Relaxed structures: HfSn3O8

One point defect at a time was put into HfSn3O8: Sn vacancy (site 1 of 2); Sn vacancy (site 2 of 2); Hf interstitial. The perfect cell has 36 atoms. Its lattice was held, and the atoms relaxed.

A neutral Sn vacancy (site 1 of 2) in HfSn3O8 (C222), 36-atom cell, spin-polarized, relaxed in r2SCAN:
35
Lattice="-0.0001 -7.969 0 -5.9767 1.9921 -5.1948 5.9767 -1.9921 -5.1948" pbc="T T T"
Sn 0.003 -3.983 -10.358
O -0.043 -5.972 -9.864
O -0.138 -2.003 -9.892
O 0.058 -7.973 -8.264
O 0.018 -3.986 -8.264
O 1.992 -1.992 -8
Sn 0.019 -5.982 -7.796
Sn -0.061 -1.992 -7.78
O -2.08 -1.886 -7.378
O -1.949 -5.994 -7.279
O 1.992 -5.977 -7.305
O -0.084 -2.105 -5.811
O 4.069 -1.879 -5.811
O 0.021 -5.957 -5.668
O 3.964 -5.996 -5.668
O -3.966 -5.868 -5.676
O -4.003 -2.101 -5.676
Sn -1.995 -5.978 -5.163
Hf 1.992 -5.977 -5.199
Hf -1.968 -1.983 -5.205
Hf 5.952 -2.002 -5.205
O 2.026 -8.008 -4.655
O -1.95 -3.99 -4.67
O 1.959 -3.945 -4.655
O -1.854 0.01 -4.697
O -2.01 -5.975 -3.07
O 1.992 -5.977 -3.08
O -2.05 -1.988 -3.069
Sn 2.064 -7.941 -2.564
Sn -2.012 -3.979 -2.602
Sn 1.92 -4.012 -2.564
Sn -1.932 0 -2.585
O 1.992 -1.992 -2.468
O 0.088 -0.106 -2.183
O -0.043 -3.967 -2.084

A neutral Sn vacancy (site 1 of 2) in HfSn3O8 (C222), 36-atom cell, spin-polarized, relaxed in PBEsol:
35
Lattice="-0.0003 -7.9749 0 -5.9811 1.9935 -5.222 5.9811 -1.9935 -5.222" pbc="T T T"
O -0.141 -1.989 -9.956
O -0.061 -5.991 -9.913
O 0.067 -7.981 -8.321
O 0.018 -3.989 -8.34
O 1.994 -1.994 -8.088
Sn 0.019 -5.983 -7.827
Sn -0.016 -2 -7.834
O -2.033 -1.908 -7.369
O -1.955 -5.992 -7.323
O 1.994 -5.981 -7.333
O -0.077 -2.106 -5.829
O 4.065 -1.881 -5.829
O 0.012 -5.962 -5.726
O 3.975 -6 -5.726
O -3.97 -5.834 -5.724
O -4.005 -2.141 -5.724
Hf -5.955 -5.987 -5.231
Sn -1.989 -5.981 -5.221
Hf 1.994 -5.981 -5.195
Sn 5.976 -5.982 -5.221
Hf -2.021 -1.988 -5.231
O -1.933 -3.978 -4.691
O -1.853 -0.005 -4.734
O 2.018 -7.947 -4.638
O 1.969 -4.016 -4.638
O -2.013 -5.979 -3.118
O 1.994 -5.981 -3.078
O -2.061 -1.988 -3.099
Sn 2.05 -7.999 -2.629
Sn -2.013 -3.986 -2.605
Sn 1.937 -3.964 -2.629
Sn -1.978 0.007 -2.611
O 1.994 -1.994 -2.312
O -0.039 -3.977 -2.101
O 0.039 -0.086 -2.147

A neutral Sn vacancy (site 2 of 2) in HfSn3O8 (C222), 36-atom cell, spin-polarized, relaxed in r2SCAN:
35
Lattice="-0.0001 -7.969 0 -5.9767 1.9921 -5.1948 5.9767 -1.9921 -5.1948" pbc="T T T"
O 0.031 -5.967 -9.904
O -0.019 -2.004 -9.852
O -0.077 -3.992 -8.26
O -0.106 0.007 -8.256
Sn 0.037 -5.987 -7.822
Sn -0.034 -1.986 -7.791
O -2.017 -5.73 -7.379
O 1.996 -5.985 -7.313
O -2.028 -1.978 -7.31
O 1.961 -2.011 -7.34
O 4.032 -2.034 -5.771
O -0.021 -5.96 -5.743
O 3.97 -6.019 -5.691
O -0.003 -2.094 -5.714
O -3.999 -1.982 -5.671
O -3.918 -6.026 -5.365
Hf 1.973 -6.171 -5.178
Hf -5.816 -5.988 -5.205
Sn -1.979 -5.955 -5.192
Sn 5.947 -5.966 -5.171
Hf -1.985 -2 -5.181
Sn 2.018 -2.031 -5.243
O 1.905 -8.067 -4.961
O -1.956 -3.974 -4.667
O -1.917 0.001 -4.709
O 1.97 -4.014 -4.619
O -1.886 -5.964 -3.07
O 1.819 -5.854 -3.138
O -2.074 -1.985 -3.088
O 2.384 -1.946 -3.105
Sn -1.999 -3.974 -2.585
Sn -2.058 0.021 -2.649
Sn 1.956 -3.909 -2.536
O -0.012 -3.796 -2.08
O -0.094 -0.164 -2.055

A neutral Sn vacancy (site 2 of 2) in HfSn3O8 (C222), 36-atom cell, spin-polarized, relaxed in PBEsol:
35
Lattice="-0.0003 -7.9749 0 -5.9811 1.9935 -5.222 5.9811 -1.9935 -5.222" pbc="T T T"
O 0.029 -5.983 -9.943
O -0.015 -2 -9.915
O -0.088 -3.995 -8.326
O -0.056 -0.003 -8.317
Sn 0.013 -5.993 -7.841
Sn -0.025 -1.995 -7.831
O -2.002 -5.94 -7.353
O 1.992 -5.919 -7.349
O 1.967 -2.068 -7.341
O -2.006 -1.929 -7.321
O 0.019 -5.991 -5.727
O 3.989 -6.006 -5.737
O -0.015 -2.055 -5.74
O -3.991 -1.976 -5.718
O 4.01 -1.956 -5.746
O -3.93 -5.996 -5.329
Hf 2.012 -6.088 -5.194
Hf -5.851 -5.991 -5.247
Sn -1.966 -5.994 -5.24
Sn 5.972 -5.982 -5.216
Hf -1.997 -2.009 -5.214
Sn 1.984 -1.999 -5.213
O 1.98 -8.013 -5.139
O -1.941 -3.992 -4.706
O 2.008 -3.995 -4.708
O -1.942 -0.023 -4.707
O 1.996 -5.817 -3.182
O -1.919 -5.991 -3.1
O -2.053 -2.009 -3.112
O 1.998 -1.908 -3.128
Sn -2 -4.001 -2.613
Sn 1.985 -3.873 -2.586
Sn -2.048 -0.006 -2.628
O -0.009 -3.908 -2.097
O -0.1 -0.176 -2.04

A neutral Hf interstitial in HfSn3O8 (C222), 36-atom cell, relaxed in r2SCAN:
37
Lattice="-0.0001 -7.969 0 -5.9767 1.9921 -5.1948 5.9767 -1.9921 -5.1948" pbc="T T T"
O 0.124 -2.271 -9.946
O 0.111 -6.255 -9.702
O -0.246 -0.332 -8.428
O -0.42 -4.238 -8.254
Sn -0.053 -2.318 -7.862
Sn 0.204 -6.227 -7.592
O 2.009 -5.301 -7.398
O 1.956 -2.064 -7.382
O -2.116 -1.867 -7.407
O -1.67 -6.698 -7.089
O 1.209 -7.368 -6.12
O -3.791 -5.783 -5.755
O -0.178 -2.139 -5.842
O 3.835 -6.151 -5.597
O -0.059 -5.244 -5.627
O -4.057 -2.282 -5.571
O 4.211 -2.029 -5.577
Sn 1.624 -1.246 -5.472
Hf -5.705 1.741 -5.285
Hf 1.925 -5.455 -5.241
Sn 5.842 -6.297 -5.089
Sn -1.879 -5.967 -5.11
Hf -2.076 -1.995 -5.126
O -2.077 -3.954 -4.565
O -1.935 0 -4.587
O 2.395 -3.698 -4.412
Hf 3.568 -2.072 -3.514
O 1.668 -5.88 -3.242
O -2.152 -5.982 -3.007
O -1.784 -1.973 -3.028
Sn 2.039 -7.814 -2.669
Sn -2.087 -3.974 -2.525
Sn -1.975 -0.014 -2.492
Sn 1.756 -4.075 -2.406
O 1.905 -2.105 -2.33
O 0.042 -7.905 -2.114
O -0.173 -4.217 -1.948

A neutral Hf interstitial in HfSn3O8 (C222), 36-atom cell, relaxed in PBEsol:
37
Lattice="-0.0003 -7.9749 0 -5.9811 1.9935 -5.222 5.9811 -1.9935 -5.222" pbc="T T T"
O 0.141 -2.263 -9.985
O 0.129 -6.261 -9.745
O -0.248 -0.331 -8.465
O -0.443 -4.243 -8.305
Sn -0.034 -2.328 -7.895
Sn 0.197 -6.227 -7.63
O 2.002 -5.276 -7.43
O 1.967 -2.071 -7.4
O -2.113 -1.866 -7.445
O -1.702 -6.688 -7.158
O 1.214 -7.358 -6.145
O -0.177 -2.144 -5.871
O -3.797 -5.795 -5.779
O -0.068 -5.231 -5.677
O 3.825 -6.152 -5.626
O -4.052 -2.28 -5.61
O 4.212 -2.023 -5.582
Sn 1.639 -1.238 -5.487
Hf 1.921 -5.449 -5.276
Hf -5.706 1.751 -5.297
Hf -2.074 -1.997 -5.157
Sn 5.844 -6.297 -5.114
Sn -1.881 -5.974 -5.14
O -2.081 -3.952 -4.585
O -1.922 -0.008 -4.612
O 2.418 -3.696 -4.446
Hf 3.592 -2.123 -3.535
O 1.654 -5.887 -3.286
O -1.784 -1.977 -3.065
O -2.163 -5.99 -3.036
Sn 2.041 -7.835 -2.68
Sn -2.103 -3.979 -2.538
Sn -1.973 -0.018 -2.503
Sn 1.75 -4.088 -2.422
O 1.912 -2.109 -2.368
O 0.033 -7.921 -2.092
O -0.183 -4.232 -1.946
